Relaxed structures: Ga2BN2P

A uniaxial stress strained Ga2BN2P along [001]. Positive strain is tensile. Indices refer to the conventional cell of the ordered crystal (Imm2). The atoms and the rest of the lattice relaxed, so that the only stress is the imposed one.

Ga2BN2P (Imm2), relaxed in N12 (VASP):
{"group": "Imm2", "cell": {"a": 3.182, "b": 9.198, "c": 4.653}, "sites": [["B", "2a", 0, 0, 0.9393], ["Ga", "4d", 0, 0.3209, 0.0325], ["N", "4d", 0, 0.1487, 0.7768], ["P", "2b", 0, 0.5, 0.6921]]}

Ga2BN2P (Imm2), -1% uniaxial strain along [001], relaxed in r2SCAN (VASP):
{"group": "Imm2", "cell": {"a": 3.216, "b": 9.346, "c": 4.626}, "sites": [["B", "2a", 0, 0, 0.9415], ["Ga", "4d", 0, 0.3211, 0.0315], ["N", "4d", 0, 0.1495, 0.776], ["P", "2b", 0, 0.5, 0.6933]]}

Ga2BN2P (Imm2), -1% uniaxial strain along [001], relaxed in PBEsol (VASP):
{"group": "Imm2", "cell": {"a": 3.205, "b": 9.311, "c": 4.62}, "sites": [["B", "2a", 0, 0, 0.9406], ["Ga", "4d", 0, 0.3206, 0.0321], ["N", "4d", 0, 0.1492, 0.7763], ["P", "2b", 0, 0.5, 0.6926]]}

Ga2BN2P (Imm2), -1% uniaxial strain along [001], relaxed in N12 (VASP):
{"group": "Imm2", "cell": {"a": 3.191, "b": 9.226, "c": 4.606}, "sites": [["B", "2a", 0, 0, 0.9395], ["Ga", "4d", 0, 0.3207, 0.0326], ["N", "4d", 0, 0.1487, 0.7766], ["P", "2b", 0, 0.5, 0.6922]]}

Ga2BN2P (Imm2), +1% uniaxial strain along [001], relaxed in r2SCAN (VASP):
{"group": "Imm2", "cell": {"a": 3.198, "b": 9.289, "c": 4.72}, "sites": [["B", "2a", 0, 0, 0.9413], ["Ga", "4d", 0, 0.3214, 0.0315], ["N", "4d", 0, 0.1495, 0.7765], ["P", "2b", 0, 0.5, 0.6928]]}

Ga2BN2P (Imm2), +1% uniaxial strain along [001], relaxed in PBEsol (VASP):
{"group": "Imm2", "cell": {"a": 3.187, "b": 9.254, "c": 4.714}, "sites": [["B", "2a", 0, 0, 0.9404], ["Ga", "4d", 0, 0.3208, 0.0321], ["N", "4d", 0, 0.1492, 0.7767], ["P", "2b", 0, 0.5, 0.6921]]}

Ga2BN2P (Imm2), +1% uniaxial strain along [001], relaxed in N12 (VASP):
{"group": "Imm2", "cell": {"a": 3.174, "b": 9.17, "c": 4.699}, "sites": [["B", "2a", 0, 0, 0.9391], ["Ga", "4d", 0, 0.321, 0.0325], ["N", "4d", 0, 0.1487, 0.777], ["P", "2b", 0, 0.5, 0.6918]]}

Ga2BN2P (Imm2), +2% uniaxial strain along [001], relaxed in r2SCAN (VASP):
{"group": "Imm2", "cell": {"a": 3.191, "b": 9.262, "c": 4.766}, "sites": [["B", "2a", 0, 0, 0.0589], ["Ga", "4d", 0, 0.3215, 0.9685], ["N", "4d", 0, 0.1494, 0.2233], ["P", "2b", 0, 0.5, 0.3075]]}

Ga2BN2P (Imm2), +2% uniaxial strain along [001], relaxed in PBEsol (VASP):
{"group": "Imm2", "cell": {"a": 3.179, "b": 9.226, "c": 4.76}, "sites": [["B", "2a", 0, 0, 0.9402], ["Ga", "4d", 0, 0.321, 0.0321], ["N", "4d", 0, 0.1492, 0.7769], ["P", "2b", 0, 0.5, 0.6918]]}

Ga2BN2P (Imm2), +2% uniaxial strain along [001], relaxed in N12 (VASP):
{"group": "Imm2", "cell": {"a": 3.166, "b": 9.143, "c": 4.746}, "sites": [["B", "2a", 0, 0, 0.0611], ["Ga", "4d", 0, 0.3212, 0.9675], ["N", "4d", 0, 0.1487, 0.2227], ["P", "2b", 0, 0.5, 0.3084]]}

Ga2BN2P (Imm2), +2% uniaxial strain along [001], other dimensions held, relaxed in r2SCAN (VASP):
{"group": "Imm2", "cell": {"a": 3.207, "b": 9.318, "c": 4.766}, "sites": [["B", "2a", 0, 0, 0.059], ["Ga", "4d", 0, 0.3215, 0.9686], ["N", "4d", 0, 0.1493, 0.2232], ["P", "2b", 0, 0.5, 0.3074]]}

Ga2BN2P (Imm2), +2% uniaxial strain along [001], other dimensions held, relaxed in PBEsol (VASP):
{"group": "Imm2", "cell": {"a": 3.196, "b": 9.282, "c": 4.76}, "sites": [["B", "2a", 0, 0, 0.9401], ["Ga", "4d", 0, 0.321, 0.032], ["N", "4d", 0, 0.1491, 0.7771], ["P", "2b", 0, 0.5, 0.6917]]}

Ga2BN2P (Imm2), +2% uniaxial strain along [001], other dimensions held, relaxed in N12 (VASP):
{"group": "Imm2", "cell": {"a": 3.182, "b": 9.197, "c": 4.746}, "sites": [["B", "2a", 0, 0, 0.9387], ["Ga", "4d", 0, 0.3213, 0.0324], ["N", "4d", 0, 0.1486, 0.7774], ["P", "2b", 0, 0.5, 0.6916]]}
